Relaxed structures: Ge3SiO8

A uniaxial stress strained Ge3SiO8 along [1-100]. Positive strain is tensile. Indices refer to the conventional cell of the ordered crystal (R-3). On the cubic axes of the simpler crystal in which Si and Ge aren't told apart, [1-100] is of the type <211>. The atoms and the rest of the lattice relaxed, so that the only stress is the imposed one.

Ge3SiO8 (R-3), -1.6% uniaxial strain along [1-100], relaxed in PBEsol (GPAW):
{"group": "P-1", "cell": {"a": 4.615, "b": 4.655, "c": 4.659, "alpha": 89.69, "beta": 88.44, "gamma": 88.46}, "sites": [["Ge", "1b", 0, 0, 0.5], ["Ge", "1c", 0, 0.5, 0], ["Ge", "1d", 0.5, 0, 0], ["O", "2i", 0.1486, 0.1506, 0.1495], ["O", "2i", 0.1712, 0.3449, 0.6476], ["O", "2i", 0.3439, 0.649, 0.1713], ["O", "2i", 0.3528, 0.8292, 0.6557], ["Si", "1h", 0.5, 0.5, 0.5]]}

Ge3SiO8 (R-3), -0.8% uniaxial strain along [1-100], relaxed in PBEsol (GPAW):
{"group": "P-1", "cell": {"a": 4.635, "b": 4.655, "c": 4.657, "alpha": 89.45, "beta": 88.83, "gamma": 88.84}, "sites": [["Ge", "1b", 0, 0, 0.5], ["Ge", "1c", 0, 0.5, 0], ["Ge", "1d", 0.5, 0, 0], ["O", "2i", 0.1493, 0.1502, 0.1497], ["O", "2i", 0.1711, 0.3446, 0.6479], ["O", "2i", 0.3441, 0.6485, 0.1712], ["O", "2i", 0.3523, 0.829, 0.6556], ["Si", "1h", 0.5, 0.5, 0.5]]}

Ge3SiO8 (R-3), +0.8% uniaxial strain along [1-100], relaxed in PBEsol (GPAW):
{"group": "P-1", "cell": {"a": 4.653, "b": 4.655, "c": 4.675, "alpha": 89.58, "beta": 89.61, "gamma": 88.99}, "sites": [["Ge", "1b", 0, 0, 0.5], ["Ge", "1c", 0, 0.5, 0], ["Ge", "1d", 0.5, 0, 0], ["O", "2i", 0.1502, 0.1497, 0.1505], ["O", "2i", 0.1711, 0.6477, 0.3446], ["O", "2i", 0.3443, 0.1711, 0.6484], ["O", "2i", 0.3517, 0.6558, 0.8289], ["Si", "1h", 0.5, 0.5, 0.5]]}

Ge3SiO8 (R-3), +1.6% uniaxial strain along [1-100], relaxed in PBEsol (GPAW):
{"group": "P-1", "cell": {"a": 4.652, "b": 4.655, "c": 4.696, "alpha": 89.94, "beta": 90.0, "gamma": 88.78}, "sites": [["Ge", "1b", 0, 0, 0.5], ["Ge", "1c", 0, 0.5, 0], ["Ge", "1d", 0.5, 0, 0], ["O", "2i", 0.1505, 0.1496, 0.1509], ["O", "2i", 0.1711, 0.6475, 0.3447], ["O", "2i", 0.3442, 0.1711, 0.6488], ["O", "2i", 0.3515, 0.656, 0.8289], ["Si", "1h", 0.5, 0.5, 0.5]]}

Ge3SiO8 (R-3), +1.6% uniaxial strain along [1-100], other dimensions held, relaxed in PBEsol (GPAW):
{"group": "P-1", "cell": {"a": 4.667, "b": 4.667, "c": 4.704, "alpha": 89.83, "beta": 89.83, "gamma": 88.92}, "sites": [["Ge", "1b", 0, 0, 0.5], ["Ge", "1c", 0, 0.5, 0], ["Ge", "1d", 0.5, 0, 0], ["O", "2i", 0.1506, 0.1498, 0.1508], ["O", "2i", 0.1714, 0.6478, 0.3445], ["O", "2i", 0.344, 0.1713, 0.6487], ["O", "2i", 0.3514, 0.6561, 0.8287], ["Si", "1h", 0.5, 0.5, 0.5]]}
